Cs2KCrBr6 (Fm-3m)

The starting structure is a calculated one from the Alexandria database (agm002218130).

We optimised the atoms and lattice with plane-wave HSE06 in our DFT code, keeping the symmetry. We then ran r2SCAN+rVV10 (our DFT code) on the result. For comparison we relaxed it with r2SCAN (our DFT code) and the machine-learned potential SevenNet-0.

Computing times, on virtual CPUs of a shared Intel Xeon server
Method | k-points | One run
HSE06 (our DFT code) | 3×3×3 | 90 s on 2 CPUs
r2SCAN (our DFT code) | 4×4×4 | 90 s on 1 CPU
r2SCAN+rVV10 (our DFT code) | 4×4×4 | 48 s on 1 CPU
HSE12 (our DFT code) | 2×2×2 | 73 s on 1 CPU
SevenNet-0 | n/a | under 1 s on 1 CPU
One run is the wall time to compute the 10-atom cell from scratch, at fixed geometry with those k-points, plus any analysis of its bands, orbitals and charges, which differs between methods. Semilocal runs correct the energies, forces and stresses of HSE06 (our DFT code) for a coarse k-mesh, and a single run's time leaves them out.

The formation energy's elemental references include the Br2 molecule. Bulk Cs2KCrBr6 was computed with parallel spins. At its relaxed geometry under PBEsol, the lower of two antiparallel starts ends within 15 meV per magnetic atom, so the true order is left open.

The crystal is cubic, Fm-3m (No. 225), with a = 11.349 Å. Its sites are K 4a (0, 0, 0); Cr 4b (0, 0, 1/2); Br 24e (0, 0, 0.2782); Cs 8c (1/4, 1/4, 1/4). K has 6 Br at 3.16 Å; Cr has 6 Br at 2.52 Å.

Property | HSE06 | r2SCAN | SevenNet-0 | r2SCAN+rVV10
Band gap (eV) | 2.98 | 2.16 | n/a | 2.17
Formation energy (eV/atom) | −1.658 | −1.789 | −1.540 | n/a
Spin moment per atom (μB) | 0.30 | 0.30 | n/a | 0.30
Volume per atom (Å³) | 36.54 | 35.69 | 37.58 | n/a
Harmonic-mean electron mass (m_e) | n/a | 1.017 | n/a | 1.018
Highest TO phonon at Γ (cm⁻¹) | n/a | n/a | 246 | n/a

Local-orbital PBEsol in the program SIESTA disagrees on the band gap, giving 1.38 eV. PBEsol+DMFT in the program w2dynamics has no result, as its self-consistent loop didn't settle.

At 0 K, PBEsol in our DFT code finds a vibration that is very soft or unstable.